Relaxed structures: Mg2VO3

In Mg2VO3, one O atom in 18 (site 2 of 2) was replaced by N or S. All runs used one cell of 36 atoms, in which the atoms and the lattice relaxed.

Mg2VO3 (Immm), spin-polarized, relaxed in r2SCANh:
{"group": "Immm", "cell": {"a": 2.96, "b": 4.246, "c": 9.034}, "sites": [["Mg", "4i", 0, 0, 0.3336], ["O", "2d", 0, 0.5, 0], ["O", "4j", 0, 0.5, 0.3268], ["V", "2a", 0, 0, 0]]}

N substituting for O (site 2 of 2) in Mg2VO3 (Immm), 1 in 18, spin-polarized, relaxed in r2SCAN:
36
Lattice="-4.4496 -2.1205 4.53 -4.4496 -2.1205 -4.53 0.0004 -8.4827 0" pbc="T T T"
O -5.939 -10.603 -2.974
Mg -2.964 -8.492 -3.01
O -5.932 -6.361 -2.965
O -2.966 -6.362 -2.967
Mg -2.968 -4.232 -3.01
O -4.464 -8.459 -1.557
Mg -7.412 -10.6 -1.511
Mg -4.449 -6.362 -1.506
Mg -1.484 -6.362 -1.506
O -4.475 -4.264 -1.536
Mg -4.42 -2.121 -1.532
Mg -1.513 -2.121 -1.532
O -5.917 -10.62 -0.017
V -5.931 -8.482 0
V -2.973 -8.483 0
O -2.966 -6.362 0.004
O -5.927 -6.347 -0.011
V -8.854 -4.242 0.035
V -5.978 -4.24 0.035
V -2.959 -4.241 0
V -0.001 -4.241 0
O -2.966 -2.121 0.028
Mg -4.451 -6.36 1.506
Mg -1.482 -6.364 1.506
N -7.416 -4.241 1.481
Mg -4.45 -2.122 1.509
Mg -1.483 -2.119 1.509
O -4.45 -8.483 1.564
O -4.443 -4.241 1.556
O -5.907 -10.58 2.994
O -5.918 -6.385 2.973
O -2.966 -6.362 2.964
Mg -2.97 -4.244 3.019
O -2.966 -2.121 2.977
O -4.455 -8.498 4.519
O -4.465 -4.225 4.513

N substituting for O (site 2 of 2) in Mg2VO3 (Immm), 1 in 18, spin-polarized, relaxed in PBEsol:
36
Lattice="-4.3944 -2.1069 4.54 -4.3945 -2.1069 -4.54 -0.0005 -8.4266 0" pbc="T T T"
O -5.862 -10.533 -3.018
Mg -2.928 -8.422 -3.01
O -5.851 -6.32 -2.972
O -2.93 -6.321 -2.987
Mg -2.932 -4.218 -3.01
N -2.93 -2.107 -3.012
O -4.418 -8.402 -1.562
Mg -4.399 -6.306 -1.498
Mg -1.461 -6.334 -1.498
O -4.417 -4.235 -1.504
Mg -4.376 -2.121 -1.521
Mg -1.484 -2.092 -1.521
O -5.861 -10.544 -0.017
V -5.836 -8.425 0
V -2.987 -8.431 0.001
O -5.87 -6.311 -0.01
O -2.93 -6.32 0.003
V -8.628 -4.213 0.03
V -6.02 -4.214 0.03
V -2.873 -4.209 0.001
V -0.024 -4.215 0
O -2.93 -2.107 0.028
Mg -4.403 -6.302 1.497
Mg -1.457 -6.338 1.497
O -4.392 -4.215 1.522
Mg -4.407 -2.125 1.501
Mg -1.452 -2.088 1.501
O -4.404 -8.428 1.568
O -2.93 -2.107 2.944
O -5.837 -10.512 3.036
Mg -2.926 -8.413 3.02
O -5.836 -6.345 2.978
O -2.93 -6.32 2.986
Mg -2.934 -4.227 3.02
O -4.385 -8.436 4.53
O -4.393 -4.203 4.524

N substituting for O (site 2 of 2) in Mg2VO3 (Immm), 1 in 18, spin-polarized, relaxed in r2SCAN+rVV10:
36
Lattice="-4.4364 -2.1153 4.5207 -4.4365 -2.1153 -4.5208 0.0004 -8.4618 0" pbc="T T T"
O -5.922 -10.577 -2.967
Mg -2.955 -8.47 -3.004
O -5.914 -6.346 -2.958
O -2.957 -6.346 -2.96
Mg -2.96 -4.223 -3.004
O -4.451 -8.439 -1.555
Mg -7.39 -10.574 -1.507
Mg -4.435 -6.346 -1.503
Mg -1.479 -6.346 -1.503
O -4.461 -4.254 -1.533
Mg -4.407 -2.115 -1.528
Mg -1.508 -2.116 -1.528
O -5.9 -10.593 -0.017
V -5.913 -8.462 0
V -2.966 -8.462 0
O -5.91 -6.331 -0.011
O -2.957 -6.346 0.003
V -8.83 -4.232 0.034
V -5.958 -4.23 0.034
V -2.949 -4.23 0
V -0.002 -4.231 0
O -2.958 -2.115 0.028
Mg -4.437 -6.344 1.503
Mg -1.477 -6.348 1.503
N -7.394 -4.231 1.479
Mg -4.436 -2.117 1.506
Mg -1.479 -2.113 1.506
O -4.437 -8.462 1.562
O -4.429 -4.231 1.553
O -5.89 -10.554 2.988
O -5.9 -6.369 2.965
O -2.957 -6.346 2.958
Mg -2.961 -4.234 3.014
O -2.958 -2.115 2.97
O -4.442 -8.476 4.51
O -4.451 -4.215 4.504

N substituting for O (site 2 of 2) in Mg2VO3 (Immm), 1 in 18, spin-polarized, relaxed in r2SCANh:
36
Lattice="-4.4496 -2.1175 4.516 -4.4497 -2.1175 -4.5161 0.0012 -8.4724 0" pbc="T T T"
O -5.937 -10.59 -2.965
Mg -2.963 -8.481 -3
O -5.933 -6.353 -2.955
O -2.966 -6.354 -2.957
Mg -2.969 -4.227 -3
O -4.462 -8.449 -1.554
Mg -7.411 -10.586 -1.507
Mg -4.448 -6.355 -1.503
Mg -1.483 -6.353 -1.503
O -4.48 -4.259 -1.53
Mg -4.419 -2.115 -1.529
Mg -1.513 -2.12 -1.528
O -5.915 -10.609 -0.017
V -5.928 -8.472 0
V -2.972 -8.472 0
O -2.966 -6.354 0.004
O -5.925 -6.335 -0.011
V -8.861 -4.236 0.034
V -5.971 -4.235 0.034
V -2.96 -4.235 0
V -0.003 -4.236 0
O -2.966 -2.118 0.028
O -0.016 -2.099 -0.017
Mg -4.45 -6.353 1.504
Mg -1.482 -6.355 1.504
N -7.416 -4.235 1.473
Mg -4.448 -2.118 1.506
Mg -1.485 -2.117 1.506
O -4.448 -8.473 1.561
O -4.445 -4.235 1.551
O -5.902 -10.567 2.986
O -5.919 -6.377 2.962
O -2.966 -6.354 2.956
Mg -2.97 -4.24 3.009
O -2.966 -2.118 2.973
O -4.456 -8.49 4.505

N substituting for O (site 2 of 2) in Mg2VO3 (Immm), 1 in 18, spin-polarized, relaxed in HSE06:
36
Lattice="-4.4583 -2.1203 4.5197 -4.4584 -2.1203 -4.5197 0.0011 -8.4835 0" pbc="T T T"
O -5.947 -10.604 -2.972
Mg -2.969 -8.494 -3.003
O -5.945 -6.361 -2.961
O -2.972 -6.363 -2.962
Mg -2.974 -4.231 -3.003
O -4.471 -8.459 -1.552
Mg -7.425 -10.599 -1.509
Mg -4.457 -6.364 -1.504
Mg -1.486 -6.361 -1.504
O -4.491 -4.265 -1.526
Mg -4.426 -2.118 -1.531
Mg -1.518 -2.123 -1.531
O -5.926 -10.625 -0.018
V -5.94 -8.483 0
V -2.977 -8.483 0
O -2.972 -6.362 0.004
O -5.937 -6.343 -0.011
V -8.879 -4.241 0.034
V -5.982 -4.24 0.034
V -2.966 -4.241 0
V -0.004 -4.242 0
O -2.972 -2.12 0.029
O -0.017 -2.1 -0.018
Mg -4.459 -6.362 1.505
Mg -1.485 -6.363 1.505
N -7.43 -4.241 1.47
O -4.455 -4.241 1.548
Mg -4.457 -2.121 1.506
Mg -1.487 -2.12 1.506
O -4.457 -8.484 1.559
O -5.911 -10.58 2.994
O -5.93 -6.386 2.968
O -2.972 -6.362 2.962
Mg -2.976 -4.246 3.011
O -2.972 -2.121 2.981
O -4.465 -8.502 4.508

S substituting for O (site 2 of 2) in Mg2VO3 (Immm), 1 in 18, spin-polarized, relaxed in r2SCAN:
36
Lattice="-4.5034 -2.1545 4.5969 -4.5035 -2.1545 -4.597 0.0038 -8.626 0" pbc="T T T"
Mg -6.006 -4.306 -3.055
O -6.051 -10.776 -2.999
O -6 -6.471 -3.022
O -3 -6.468 -3.012
S -3.002 -2.155 -3.049
O -4.528 -8.576 -1.575
O -4.481 -4.374 -1.618
Mg -7.477 -6.456 -1.531
Mg -4.513 -6.482 -1.518
Mg -1.488 -6.455 -1.518
Mg -4.608 -10.744 -1.411
Mg -1.392 -2.192 -1.411
V -0.122 -8.615 -0.072
V -5.878 -4.322 -0.072
O -6.004 -10.756 -0.003
V -5.993 -8.609 -0.013
V -3 -8.623 -0.005
O -5.973 -6.484 -0.023
O -3 -6.468 -0.002
O -0.027 -6.453 -0.023
V -3 -4.314 -0.005
O -3.002 -2.155 0.051
Mg -7.509 -10.613 1.523
Mg -7.498 -6.632 1.523
Mg -4.491 -6.466 1.528
Mg -1.509 -6.471 1.528
Mg -4.501 -2.159 1.542
O -4.503 -8.62 1.575
O -4.453 -4.315 1.598
O -6.023 -10.716 2.979
O -5.976 -6.515 3.022
O -3 -6.468 3.011
O -3.002 -2.155 3.007
Mg -3.027 -8.635 3.066
V -4.511 -6.482 4.584
O -4.499 -4.335 4.593

S substituting for O (site 2 of 2) in Mg2VO3 (Immm), 1 in 18, spin-polarized, relaxed in PBEsol:
36
Lattice="-4.4361 -2.1434 4.5987 -4.436 -2.1434 -4.5987 0.0024 -8.5788 0" pbc="T T T"
O -5.957 -10.718 -2.971
O -2.956 -6.433 -2.995
O -4.405 -4.354 -1.65
O -4.449 -8.538 -1.535
Mg -4.443 -6.462 -1.513
Mg -7.37 -6.393 -1.509
Mg -1.469 -6.404 -1.514
Mg -4.506 -10.663 -1.412
Mg -1.406 -2.203 -1.412
O -5.906 -10.697 -0.002
V -8.823 -8.587 -0.015
V -5.961 -8.566 -0.015
V -2.842 -8.572 -0.006
V -0.249 -8.574 -0.046
O -5.875 -6.448 -0.021
O -2.956 -6.433 -0.001
O -0.037 -6.419 -0.021
V -5.663 -4.292 -0.046
V -3.07 -4.294 -0.006
O -0.006 -2.169 -0.002
O -2.957 -2.144 0.038
Mg -4.429 -10.707 1.537
Mg -7.403 -10.56 1.513
O -4.426 -8.571 1.538
Mg -7.381 -6.594 1.513
Mg -4.422 -6.451 1.527
Mg -1.49 -6.416 1.527
S -7.393 -4.287 1.454
O -1.486 -4.295 1.538
Mg -1.483 -2.16 1.537
O -4.39 -4.292 1.627
O -5.943 -10.656 2.949
O -2.956 -6.433 3.001
O -2.957 -2.144 3.036
Mg -2.978 -8.617 3.09
O -5.899 -6.472 3.063

S substituting for O (site 2 of 2) in Mg2VO3 (Immm), 1 in 18, spin-polarized, relaxed in r2SCAN+rVV10:
36
Lattice="-4.4903 -2.1489 4.5863 -4.4903 -2.1489 -4.5864 0.0036 -8.6029 0" pbc="T T T"
O -6.033 -10.748 -2.991
O -5.982 -6.453 -3.014
O -2.991 -6.451 -3.004
Mg -5.988 -4.294 -3.049
S -2.993 -2.149 -3.043
O -4.514 -8.553 -1.572
O -4.466 -4.361 -1.616
Mg -4.499 -6.464 -1.515
Mg -7.455 -6.439 -1.526
Mg -1.484 -6.438 -1.515
Mg -4.594 -10.717 -1.407
Mg -1.389 -2.185 -1.407
V -0.123 -8.592 -0.072
V -5.86 -4.31 -0.072
O -5.988 -10.728 -0.002
V -5.976 -8.587 -0.013
V -2.991 -8.6 -0.006
O -8.975 -6.472 -0.002
O -5.955 -6.466 -0.023
O -2.991 -6.451 -0.002
O -0.028 -6.436 -0.023
V -2.992 -4.302 -0.006
O -2.993 -2.149 0.05
Mg -7.489 -10.585 1.519
Mg -7.474 -6.614 1.519
Mg -1.505 -6.454 1.524
Mg -4.478 -6.448 1.524
Mg -4.489 -2.154 1.538
O -4.491 -8.598 1.572
O -4.44 -4.303 1.595
O -6.007 -10.689 2.971
O -5.959 -6.497 3.014
O -2.991 -6.451 3.004
O -2.993 -2.149 3.001
Mg -3.019 -8.612 3.06
V -4.497 -6.464 4.574

S substituting for O (site 2 of 2) in Mg2VO3 (Immm), 1 in 18, spin-polarized, relaxed in r2SCANh:
36
Lattice="-4.5061 -2.1514 4.5841 -4.5061 -2.1514 -4.5842 0.004 -8.6137 0" pbc="T T T"
Mg -3.006 -8.446 -3.062
O -6.053 -10.761 -2.994
O -6.002 -6.461 -3.013
O -3.002 -6.459 -3.005
Mg -6.01 -4.299 -3.046
S -3.004 -2.152 -3.029
O -4.531 -8.563 -1.571
O -4.485 -4.368 -1.609
Mg -4.516 -6.472 -1.515
Mg -7.48 -6.449 -1.531
Mg -1.487 -6.446 -1.515
Mg -4.616 -10.728 -1.408
Mg -1.387 -2.189 -1.408
V -0.111 -8.601 -0.075
V -5.892 -4.316 -0.076
O -6.008 -10.741 -0.004
V -5.997 -8.596 -0.012
V -3.008 -8.61 -0.005
O -5.978 -6.475 -0.023
O -3.002 -6.459 -0.002
O -0.025 -6.443 -0.023
V -2.996 -4.307 -0.005
O -3.004 -2.152 0.052
Mg -7.503 -6.623 1.522
Mg -4.495 -6.456 1.524
Mg -1.509 -6.462 1.524
Mg -4.504 -2.157 1.538
O -4.508 -8.608 1.572
O -4.456 -4.308 1.59
O -6.024 -10.701 2.975
O -5.978 -6.506 3.013
O -3.002 -6.459 3.003
O -3.004 -2.152 2.996
Mg -3.03 -8.621 3.053
V -4.513 -6.473 4.572
O -4.501 -4.328 4.58

S substituting for O (site 2 of 2) in Mg2VO3 (Immm), 1 in 18, spin-polarized, relaxed in HSE06:
36
Lattice="-4.515 -2.1539 4.5889 -4.515 -2.1539 -4.5889 0.0041 -8.624 0" pbc="T T T"
Mg -3.011 -8.456 -3.064
O -6.064 -10.773 -3.002
O -6.013 -6.469 -3.019
O -3.008 -6.467 -3.012
Mg -6.022 -4.303 -3.049
S -3.01 -2.155 -3.032
O -4.54 -8.573 -1.57
O -4.495 -4.373 -1.607
Mg -7.495 -6.456 -1.533
Mg -4.526 -6.48 -1.516
Mg -1.489 -6.453 -1.516
Mg -4.626 -10.74 -1.408
Mg -1.39 -2.193 -1.408
V -0.11 -8.611 -0.077
V -5.905 -4.322 -0.077
O -6.02 -10.754 -0.004
V -6.008 -8.606 -0.013
V -3.015 -8.621 -0.005
O -5.991 -6.482 -0.023
O -3.008 -6.467 -0.002
O -0.024 -6.451 -0.023
V -3.001 -4.313 -0.005
O -3.01 -2.155 0.052
Mg -7.519 -6.631 1.525
Mg -4.504 -6.463 1.526
Mg -1.512 -6.47 1.526
Mg -4.512 -2.16 1.54
O -4.517 -8.618 1.57
O -4.466 -4.314 1.587
O -6.035 -10.714 2.982
O -5.99 -6.514 3.019
O -3.008 -6.467 3.009
O -3.01 -2.155 3.001
Mg -3.035 -8.631 3.056
V -4.522 -6.481 4.576
O -4.51 -4.333 4.585
